Relaxed structures: MoN

In MoN, one Mo atom in 24 (site 1 of 2) was replaced by Zn or As. All runs used one cell of 48 atoms, in which the atoms and the lattice relaxed.

Zn substituting for Mo (site 1 of 2) in MoN (P31c), 1 in 24, relaxed in r2SCAN:
{"group": "R3", "cell": {"a": 9.955, "c": 16.85}, "sites": [["Mo", "3a", 0, 0, 0.1675], ["Mo", "3a", 0, 0, 0.3351], ["Mo", "3a", 0, 0, 0.505], ["Mo", "3a", 0, 0, 0.8286], ["Mo", "3a", 0, 0, 0], ["Mo", "9b", 0.0008, 0.4873, 0.6658], ["Mo", "9b", 0.0038, 0.516, 0.8336], ["Mo", "9b", 0.0065, 0.5167, 0.1663], ["Mo", "9b", 0.0086, 0.5194, 0.4989], ["Mo", "9b", 0.0098, 0.4901, 0.9999], ["Mo", "9b", 0.1559, 0.3416, 0.6663], ["N", "9b", 0.0005, 0.666, 0.5916], ["N", "9b", 0.0009, 0.3337, 0.0914], ["N", "9b", 0.1655, 0.6669, 0.7476], ["N", "9b", 0.1657, 0.4969, 0.2502], ["N", "9b", 0.1658, 0.6719, 0.4123], ["N", "9b", 0.1665, 0.4992, 0.5792], ["N", "9b", 0.1683, 0.6716, 0.0812], ["N", "9b", 0.1684, 0.0063, 0.2465], ["Zn", "3a", 0, 0, 0.6667]]}

Zn substituting for Mo (site 1 of 2) in MoN (P31c), 1 in 24, relaxed in PBEsol:
{"group": "R3", "cell": {"a": 9.847, "c": 16.835}, "sites": [["Mo", "3a", 0, 0, 0], ["Mo", "3a", 0, 0, 0.1676], ["Mo", "3a", 0, 0, 0.3354], ["Mo", "3a", 0, 0, 0.5049], ["Mo", "3a", 0, 0, 0.8292], ["Mo", "9b", 0.0003, 0.4913, 0.6659], ["Mo", "9b", 0.0005, 0.5091, 0.1663], ["Mo", "9b", 0.0022, 0.5112, 0.4989], ["Mo", "9b", 0.0081, 0.4938, 0.9998], ["Mo", "9b", 0.1575, 0.8238, 0.1668], ["Mo", "9b", 0.1604, 0.3412, 0.6662], ["N", "9b", 0.0001, 0.1687, 0.5831], ["N", "9b", 0.0001, 0.6669, 0.9227], ["N", "9b", 0.0002, 0.3336, 0.0891], ["N", "9b", 0.0017, 0.8336, 0.0816], ["N", "9b", 0.0018, 0.1678, 0.9135], ["N", "9b", 0.1639, 0.668, 0.4133], ["N", "9b", 0.1669, 0.6688, 0.0822], ["N", "9b", 0.1675, 0.0034, 0.2475], ["Zn", "3a", 0, 0, 0.6669]]}

Zn substituting for Mo (site 1 of 2) in MoN (P31c), 1 in 24, relaxed in HSE03:
{"group": "R3", "cell": {"a": 9.885, "c": 16.755}, "sites": [["Mo", "3a", 0, 0, 0.1675], ["Mo", "3a", 0, 0, 0.335], ["Mo", "3a", 0, 0, 0.5046], ["Mo", "3a", 0, 0, 0.8291], ["Mo", "3a", 0, 0, 0], ["Mo", "9b", 0.001, 0.4875, 0.6657], ["Mo", "9b", 0.0046, 0.5161, 0.8334], ["Mo", "9b", 0.0076, 0.517, 0.1662], ["Mo", "9b", 0.009, 0.519, 0.4988], ["Mo", "9b", 0.0099, 0.4908, 0.9998], ["Mo", "9b", 0.1562, 0.3413, 0.6662], ["N", "9b", 0.0005, 0.6659, 0.5909], ["N", "9b", 0.001, 0.3337, 0.0907], ["N", "9b", 0.1653, 0.4961, 0.2502], ["N", "9b", 0.1654, 0.6726, 0.413], ["N", "9b", 0.1657, 0.6672, 0.7478], ["N", "9b", 0.1669, 0.499, 0.5795], ["N", "9b", 0.1685, 0.0066, 0.2469], ["N", "9b", 0.1687, 0.6724, 0.0814], ["Zn", "3a", 0, 0, 0.6668]]}

Zn substituting for Mo (site 1 of 2) in MoN (P31c), 1 in 24, relaxed in HSE06:
{"group": "R3", "cell": {"a": 9.883, "c": 16.742}, "sites": [["Mo", "3a", 0, 0, 0.1676], ["Mo", "3a", 0, 0, 0.3349], ["Mo", "3a", 0, 0, 0.5044], ["Mo", "3a", 0, 0, 0.829], ["Mo", "3a", 0, 0, 0], ["Mo", "9b", 0.0018, 0.4873, 0.6657], ["Mo", "9b", 0.0065, 0.5174, 0.8334], ["Mo", "9b", 0.0098, 0.5185, 0.1662], ["Mo", "9b", 0.0106, 0.4908, 0.9999], ["Mo", "9b", 0.011, 0.5205, 0.4988], ["Mo", "9b", 0.1554, 0.341, 0.6662], ["N", "9b", 0.0007, 0.6659, 0.591], ["N", "9b", 0.0012, 0.3338, 0.0909], ["N", "9b", 0.1655, 0.4955, 0.2503], ["N", "9b", 0.1659, 0.6738, 0.413], ["N", "9b", 0.1661, 0.6682, 0.7477], ["N", "9b", 0.1674, 0.4984, 0.5793], ["N", "9b", 0.169, 0.0078, 0.2469], ["N", "9b", 0.1695, 0.6737, 0.0814], ["Zn", "3a", 0, 0, 0.6667]]}

As substituting for Mo (site 1 of 2) in MoN (P31c), 1 in 24, relaxed in r2SCAN:
{"group": "R3", "cell": {"a": 9.948, "c": 17.017}, "sites": [["As", "3a", 0, 0, 0.6854], ["Mo", "3a", 0, 0, 0.0027], ["Mo", "3a", 0, 0, 0.168], ["Mo", "3a", 0, 0, 0.3356], ["Mo", "3a", 0, 0, 0.5048], ["Mo", "3a", 0, 0, 0.8371], ["Mo", "9b", 0.0007, 0.5131, 0.4994], ["Mo", "9b", 0.0019, 0.5127, 0.1661], ["Mo", "9b", 0.0099, 0.4894, 0.9984], ["Mo", "9b", 0.1533, 0.8186, 0.1657], ["Mo", "9b", 0.1555, 0.3425, 0.6655], ["Mo", "9b", 0.156, 0.334, 0.999], ["N", "9b", 0.0005, 0.8323, 0.0805], ["N", "9b", 0.0005, 0.6671, 0.591], ["N", "9b", 0.0018, 0.3339, 0.0904], ["N", "9b", 0.0031, 0.1678, 0.9139], ["N", "9b", 0.1598, 0.4929, 0.2443], ["N", "9b", 0.163, 0.6674, 0.4125], ["N", "9b", 0.165, 0.6668, 0.0809], ["N", "9b", 0.1669, 0.0035, 0.2463]]}

As substituting for Mo (site 1 of 2) in MoN (P31c), 1 in 24, relaxed in PBEsol:
{"group": "R3", "cell": {"a": 9.853, "c": 16.945}, "sites": [["As", "3a", 0, 0, 0.6799], ["Mo", "3a", 0, 0, 0.002], ["Mo", "3a", 0, 0, 0.1681], ["Mo", "3a", 0, 0, 0.3358], ["Mo", "3a", 0, 0, 0.5041], ["Mo", "3a", 0, 0, 0.8355], ["Mo", "9b", 0, 0.4924, 0.6657], ["Mo", "9b", 0.0009, 0.5084, 0.1661], ["Mo", "9b", 0.009, 0.4938, 0.9988], ["Mo", "9b", 0.1573, 0.8238, 0.1659], ["Mo", "9b", 0.1588, 0.8251, 0.8327], ["Mo", "9b", 0.1597, 0.3416, 0.6656], ["N", "9b", 0.0004, 0.6671, 0.5889], ["N", "9b", 0.0006, 0.833, 0.0811], ["N", "9b", 0.0012, 0.3338, 0.0884], ["N", "9b", 0.0027, 0.1679, 0.9141], ["N", "9b", 0.1615, 0.4945, 0.2456], ["N", "9b", 0.1621, 0.6667, 0.4144], ["N", "9b", 0.1659, 0.6676, 0.0819], ["N", "9b", 0.1669, 0.0029, 0.2474]]}

As substituting for Mo (site 1 of 2) in MoN (P31c), 1 in 24, relaxed in HSE03:
{"group": "R3", "cell": {"a": 9.877, "c": 16.906}, "sites": [["As", "3a", 0, 0, 0.6837], ["Mo", "3a", 0, 0, 0.0023], ["Mo", "3a", 0, 0, 0.168], ["Mo", "3a", 0, 0, 0.3353], ["Mo", "3a", 0, 0, 0.5046], ["Mo", "3a", 0, 0, 0.8365], ["Mo", "9b", 0.0011, 0.513, 0.4993], ["Mo", "9b", 0.0024, 0.5127, 0.1661], ["Mo", "9b", 0.0102, 0.4901, 0.9984], ["Mo", "9b", 0.1536, 0.8191, 0.1657], ["Mo", "9b", 0.1557, 0.3338, 0.9989], ["Mo", "9b", 0.1562, 0.3427, 0.6655], ["N", "9b", 0.0006, 0.6668, 0.5903], ["N", "9b", 0.0009, 0.8325, 0.0808], ["N", "9b", 0.002, 0.334, 0.0898], ["N", "9b", 0.0029, 0.1677, 0.9141], ["N", "9b", 0.1606, 0.4936, 0.2454], ["N", "9b", 0.1637, 0.668, 0.4128], ["N", "9b", 0.1652, 0.6674, 0.081], ["N", "9b", 0.167, 0.0038, 0.2467]]}

As substituting for Mo (site 1 of 2) in MoN (P31c), 1 in 24, relaxed in HSE06:
{"group": "R3", "cell": {"a": 9.872, "c": 16.898}, "sites": [["As", "3a", 0, 0, 0.6839], ["Mo", "3a", 0, 0, 0.0023], ["Mo", "3a", 0, 0, 0.1679], ["Mo", "3a", 0, 0, 0.3352], ["Mo", "3a", 0, 0, 0.5046], ["Mo", "3a", 0, 0, 0.8365], ["Mo", "9b", 0.0017, 0.5138, 0.4992], ["Mo", "9b", 0.0028, 0.5134, 0.1661], ["Mo", "9b", 0.0103, 0.4898, 0.9984], ["Mo", "9b", 0.153, 0.8187, 0.1657], ["Mo", "9b", 0.1553, 0.334, 0.9989], ["Mo", "9b", 0.1559, 0.3428, 0.6655], ["N", "9b", 0.0006, 0.6668, 0.5905], ["N", "9b", 0.0009, 0.8323, 0.0807], ["N", "9b", 0.0021, 0.3341, 0.09], ["N", "9b", 0.0029, 0.1677, 0.9142], ["N", "9b", 0.1606, 0.4936, 0.2455], ["N", "9b", 0.1639, 0.6684, 0.4127], ["N", "9b", 0.1651, 0.6675, 0.0809], ["N", "9b", 0.167, 0.0041, 0.2466]]}
